Relaxed structures: Cs2NaLi3As2

In Cs2NaLi3As2, one Na atom in 4 was replaced by K, Sr or Hg. All runs used one cell of 32 atoms, in which the atoms and the lattice relaxed.

Cs2NaLi3As2 (Pm), relaxed in r2SCAN:
{"group": "Pm", "cell": {"a": 6.865, "b": 4.634, "c": 7.236, "beta": 90.64}, "sites": [["As", "1a", 0.2478, 0, 0.5054], ["As", "1b", 0.5163, 0.5, 0.9827], ["Cs", "1a", 0.0009, 0, 0.9993], ["Cs", "1b", 0.8083, 0.5, 0.5291], ["Li", "1a", 0.4606, 0, 0.8118], ["Li", "1b", 0.3041, 0.5, 0.3091], ["Li", "1b", 0.3172, 0.5, 0.6782], ["Na", "1a", 0.5152, 0, 0.2049]]}

Cs2NaLi3As2 (Pm), relaxed in PBEsol:
{"group": "Pm", "cell": {"a": 6.788, "b": 4.609, "c": 7.111, "beta": 90.56}, "sites": [["As", "1a", 0.2381, 0, 0.5055], ["As", "1b", 0.5232, 0.5, 0.9817], ["Cs", "1a", 0.0023, 0, 0.999], ["Cs", "1b", 0.8085, 0.5, 0.5295], ["Li", "1a", 0.4636, 0, 0.8102], ["Li", "1b", 0.3002, 0.5, 0.3052], ["Li", "1b", 0.3139, 0.5, 0.6789], ["Na", "1a", 0.5205, 0, 0.2104]]}

Cs2NaLi3As2 (Pm), relaxed in HSE06:
{"group": "Pm", "cell": {"a": 6.852, "b": 4.629, "c": 7.263, "beta": 90.34}, "sites": [["As", "1a", 0.248, 0, 0.506], ["As", "1b", 0.5143, 0.5, 0.981], ["Cs", "1a", 0.004, 0, 0.0004], ["Cs", "1b", 0.8074, 0.5, 0.53], ["Li", "1a", 0.4606, 0, 0.8112], ["Li", "1b", 0.3047, 0.5, 0.3109], ["Li", "1b", 0.3167, 0.5, 0.6777], ["Na", "1a", 0.5146, 0, 0.2032]]}

K substituting for Na in Cs2NaLi3As2 (Pm), 1 in 4, relaxed in r2SCAN:
32
Lattice="-6.6634 0 -7.2427 6.9348 0 -7.4358 6.7991 -9.289 -0.0966" pbc="T T T"
Na 3.716 -4.628 -13.258
Li 2.32 -2.229 -12.512
As 1.905 -4.615 -11.05
As 1.902 0 -11.022
Cs 5.66 -6.973 -10.911
Cs -1.139 -2.316 -10.815
Cs 5.716 -2.548 -10.618
Li 9.127 -6.976 -9.897
Li 2.333 -6.964 -9.787
Li 2.328 -2.313 -9.8
Li 3.205 -4.647 -8.765
Li 3.332 0 -8.785
Li -3.59 0 -8.586
As 3.584 -6.954 -7.561
As 10.348 -6.97 -7.596
Cs 0.27 0 -7.599
As -3.215 -2.335 -7.465
As 3.549 -2.319 -7.5
Cs 6.914 -4.715 -7.391
Cs 0.115 -4.574 -7.294
Cs -6.607 0 -7.187
Na 3.58 -4.661 -5.919
Na 3.533 0 -5.884
K -2.382 0 -5.463
Li 2.184 -7.06 -5.173
Li 8.879 -6.961 -5.212
Li 2.08 -2.328 -5.116
As 1.769 -4.674 -3.71
As 1.622 0 -3.698
Cs 5.581 -6.741 -3.279
Li 2.198 -2.325 -2.448
Li 3.069 -4.642 -1.425

K substituting for Na in Cs2NaLi3As2 (Pm), 1 in 4, relaxed in PBEsol:
32
Lattice="-6.6034 0 -7.1456 6.8365 0 -7.3032 6.7199 -9.235 -0.0788" pbc="T T T"
Na 3.683 -4.601 -13.007
Li 2.237 -2.223 -12.333
As 1.795 -4.586 -10.868
As 1.796 0 -10.85
Cs 5.571 -6.937 -10.716
Cs -1.149 -2.298 -10.637
Cs 5.623 -2.535 -10.439
Li 8.979 -6.938 -9.718
Li 2.261 -6.921 -9.624
Li 2.26 -2.297 -9.64
Li 3.295 0 -8.654
Li 3.171 -4.619 -8.63
Li -3.548 0 -8.479
As 10.244 -6.93 -7.458
Cs 0.268 0 -7.46
As 3.568 -6.915 -7.444
As -3.151 -2.32 -7.365
As 3.524 -2.305 -7.38
Cs 6.837 -4.691 -7.268
Cs 0.117 -4.544 -7.189
Cs -6.547 0 -7.103
Na 3.566 -4.634 -5.782
Na 3.515 0 -5.744
K -2.384 0 -5.366
Li 2.121 -7.012 -5.109
Li 8.74 -6.919 -5.13
Li 2.02 -2.316 -5.051
As 1.679 -4.649 -3.644
As 1.532 0 -3.627
Cs 5.507 -6.7 -3.215
Li 2.145 -2.314 -2.4
Li 3.055 -4.616 -1.405

K substituting for Na in Cs2NaLi3As2 (Pm), 1 in 4, relaxed in HSE06:
32
Lattice="-6.7147 0 -7.3071 6.9083 0 -7.4284 6.8115 -9.2787 -0.0607" pbc="T T T"
Na 3.651 -4.623 -13.307
Li 2.244 -2.249 -12.524
As 1.849 -4.612 -11.078
As 1.823 0 -11.04
Cs 5.602 -6.966 -10.903
Cs -1.209 -2.313 -10.842
Cs 5.679 -2.528 -10.623
Li 9.086 -6.968 -9.887
Li 2.279 -6.954 -9.819
Li 2.275 -2.311 -9.827
Li 3.164 -4.642 -8.792
Li 3.292 0 -8.815
Li -3.637 0 -8.668
As 10.316 -6.961 -7.593
As 3.512 -6.945 -7.587
Cs 0.272 0 -7.594
As -3.299 -2.334 -7.527
As 3.504 -2.317 -7.532
Cs 6.915 -4.712 -7.368
Cs 0.103 -4.566 -7.307
Cs -6.611 0 -7.233
Na 3.555 -4.656 -5.939
Na 3.532 0 -5.91
K -2.484 0 -5.539
Li 2.147 -7.029 -5.156
Li 8.89 -6.958 -5.176
Li 2.079 -2.32 -5.115
As 1.752 -4.667 -3.71
As 1.636 0 -3.703
Cs 5.582 -6.75 -3.256
Li 2.182 -2.325 -2.451
Li 3.068 -4.637 -1.424

Sr substituting for Na in Cs2NaLi3As2 (Pm), 1 in 4, spin-polarized, relaxed in r2SCAN:
32
Lattice="-7.2914 0 -7.6141 6.9992 0 -7.2652 7.1453 -9.2228 0.1745" pbc="T T T"
Na 3.425 -4.576 -13.355
Li 1.727 -2.414 -12.479
As 1.621 -4.616 -11.076
As 1.457 0 -11.048
Cs -1.63 -2.276 -10.764
Cs 5.516 -6.947 -10.589
Li 2.043 -6.917 -9.885
Li 2.105 -2.313 -9.854
Li 9.251 -6.91 -9.68
Li -4.17 0 -9.028
Li 3.169 0 -8.879
Li 3.011 -4.615 -8.809
As -4.031 -2.292 -7.715
As 3.403 -2.325 -7.586
Cs -7.236 0 -7.614
As 3.115 -6.931 -7.54
As 10.548 -6.898 -7.411
Cs -0.028 -4.547 -7.353
Cs 0.261 0 -7.344
Cs 7.117 -4.676 -7.178
Na 3.696 0 -5.969
Na 3.571 -4.646 -5.916
Sr -3.394 0 -5.923
Li 2.184 -2.283 -5.098
Li 1.873 -6.809 -5.04
Li 9.33 -6.939 -4.923
As 1.958 0 -3.687
As 1.767 -4.606 -3.637
Cs -1.249 -2.431 -3.289
Cs 5.896 -6.791 -3.114
Li 2.19 -2.306 -2.445
Li 3.157 -4.607 -1.369

Sr substituting for Na in Cs2NaLi3As2 (Pm), 1 in 4, spin-polarized, relaxed in PBEsol:
32
Lattice="-7.1209 0 -7.4825 6.8831 0 -7.1852 7.002 -9.1532 0.1487" pbc="T T T"
Na 3.47 -4.533 -13.123
Li 1.754 -2.367 -12.331
As 1.559 -4.566 -10.927
As 1.542 0 -10.924
Cs -1.54 -2.274 -10.606
Cs 5.462 -6.879 -10.457
Li 1.984 -6.856 -9.76
Li 2.095 -2.293 -9.718
Li 9.097 -6.86 -9.569
Li -4.068 0 -8.933
Li 3.01 -4.584 -8.699
Li 3.198 0 -8.742
As -3.887 -2.261 -7.605
As 3.115 -6.893 -7.456
As 3.363 -2.305 -7.463
Cs -7.046 0 -7.445
As 10.365 -6.848 -7.314
Cs 0.031 -4.553 -7.253
Cs 0.298 0 -7.32
Cs 7.033 -4.6 -7.104
Sr -3.205 0 -5.852
Na 3.589 -4.62 -5.79
Na 3.635 0 -5.799
Li 2.071 -2.294 -5.059
Li 1.873 -6.786 -4.997
Li 9.073 -6.859 -4.911
As 1.711 0 -3.654
As 1.678 -4.587 -3.593
Cs -1.252 -2.407 -3.226
Cs 5.75 -6.747 -3.078
Li 2.103 -2.297 -2.426
Li 3.129 -4.569 -1.365

Sr substituting for Na in Cs2NaLi3As2 (Pm), 1 in 4, spin-polarized, relaxed in HSE06:
32
Lattice="-7.3752 0 -7.6851 6.985 0 -7.2423 7.1801 -9.2178 0.2214" pbc="T T T"
Na 3.362 -4.566 -13.396
Li 1.655 -2.419 -12.487
As 1.564 -4.618 -11.095
As 1.364 0 -11.068
Cs -1.724 -2.262 -10.801
Cs 5.456 -6.956 -10.58
Li 1.99 -6.917 -9.907
Li 2.043 -2.316 -9.877
Li 9.223 -6.902 -9.655
Li -4.25 0 -9.087
Li 3.112 0 -8.909
Li 2.964 -4.618 -8.833
As -4.136 -2.283 -7.777
As 3.044 -6.935 -7.555
As 3.329 -2.327 -7.61
Cs -7.282 0 -7.648
As 10.509 -6.89 -7.389
Cs 0.229 0 -7.361
Cs -0.009 -4.555 -7.346
Cs 7.171 -4.663 -7.125
Sr -3.483 0 -5.976
Na 3.659 0 -6.005
Na 3.557 -4.652 -5.933
Li 2.173 -2.282 -5.094
Li 1.85 -6.799 -5.024
Li 9.353 -6.936 -4.873
As 1.977 0 -3.682
As 1.759 -4.599 -3.632
Cs -1.26 -2.429 -3.274
Cs 5.92 -6.789 -3.053
Li 2.185 -2.3 -2.443
Li 3.159 -4.6 -1.369

Hg substituting for Na in Cs2NaLi3As2 (Pm), 1 in 4, spin-polarized, relaxed in r2SCAN:
32
Lattice="-6.8729 0 -7.2219 6.961 0 -7.242 6.9169 -9.2339 -0.01" pbc="T T T"
Na 3.633 -4.624 -12.989
Li 2.246 -2.238 -12.235
As 1.794 -4.624 -10.816
As 1.653 0 -10.831
Cs 5.64 -6.871 -10.642
Cs -1.277 -2.363 -10.632
Li 2.247 -6.951 -9.588
Li 9.124 -6.911 -9.578
Li 2.207 -2.322 -9.568
Li 3.227 -4.586 -8.631
Li 3.185 0 -8.601
Li -3.653 0 -8.53
As 3.564 -6.935 -7.357
As 10.512 -6.923 -7.403
As 3.595 -2.31 -7.393
As -3.353 -2.299 -7.347
Cs 0.066 -4.664 -7.221
Cs 6.983 -4.569 -7.231
Cs -6.829 0 -7.228
Cs 0.01 0 -7.139
Na 3.589 -4.61 -5.757
Na 3.657 0 -5.771
Hg -3.234 0 -5.633
Li 2.202 -6.996 -5.003
Li 9.066 -6.946 -5.019
Li 2.149 -2.288 -5.009
As 1.75 -4.61 -3.584
As 1.83 0 -3.573
Cs 5.615 -7.007 -3.442
Cs -1.302 -2.227 -3.432
Li 2.203 -2.283 -2.356
Li 3.183 -4.648 -1.399

Hg substituting for Na in Cs2NaLi3As2 (Pm), 1 in 4, spin-polarized, relaxed in PBEsol (doubtful):
32
Lattice="-6.8097 0 -7.0801 6.8963 0 -7.0992 6.853 -9.1835 -0.0096" pbc="T T T"
Na 3.659 -4.603 -12.682
Li 2.202 -2.254 -12.012
As 1.711 -4.594 -10.602
As 1.65 0 -10.623
Cs 5.613 -6.862 -10.409
Cs -1.24 -2.322 -10.399
Li 2.202 -6.904 -9.391
Li 9.03 -6.875 -9.367
Li 2.177 -2.308 -9.357
Li 3.237 -4.559 -8.478
Li -3.614 0 -8.397
Li 3.17 0 -8.414
As 10.485 -6.886 -7.255
As 3.623 -6.906 -7.214
As -3.23 -2.278 -7.204
As 3.632 -2.297 -7.246
Cs 0.085 -4.653 -7.088
Cs 6.938 -4.531 -7.097
Cs -0.06 0 -6.995
Na 3.616 -4.58 -5.592
Hg -3.298 0 -5.559
Na 3.635 0 -5.595
Li 8.948 -6.899 -4.954
Li 2.158 -6.93 -4.923
Li 2.095 -2.285 -4.945
As 1.667 -4.59 -3.512
As 1.714 0 -3.496
Cs 5.544 -6.998 -3.401
Cs -1.309 -2.185 -3.391
Li 2.159 -2.279 -2.301
Li 3.194 -4.624 -1.388
Cs -0.004 0 -0.025

Hg substituting for Na in Cs2NaLi3As2 (Pm), 1 in 4, spin-polarized, relaxed in HSE06:
32
Lattice="-6.8912 0 -7.2754 6.929 0 -7.2474 6.9101 -9.224 0.014" pbc="T T T"
Na 3.583 -4.618 -13.041
Li 2.197 -2.248 -12.269
As 1.639 0 -10.872
As 1.755 -4.619 -10.848
Cs -1.315 -2.347 -10.663
Cs 5.595 -6.877 -10.649
Li 2.206 -6.944 -9.621
Li 9.088 -6.905 -9.595
Li 2.177 -2.319 -9.609
Li 3.189 -4.584 -8.657
Li -3.687 0 -8.59
Li 3.155 0 -8.634
As 3.506 -6.935 -7.378
As 10.456 -6.915 -7.409
As -3.404 -2.289 -7.392
As 3.546 -2.309 -7.423
Cs -6.829 0 -7.271
Cs 0.065 -4.653 -7.242
Cs 6.975 -4.571 -7.228
Cs 0.026 0 -7.166
Na 3.565 -4.606 -5.78
Na 3.622 0 -5.799
Hg -3.25 0 -5.691
Li 2.178 -6.976 -5.007
Li 9.045 -6.935 -4.992
Li 2.135 -2.289 -5.006
As 1.736 -4.605 -3.587
As 1.82 0 -3.577
Cs 5.591 -6.997 -3.428
Cs -1.319 -2.227 -3.442
Li 2.188 -2.28 -2.359
Li 3.17 -4.64 -1.396
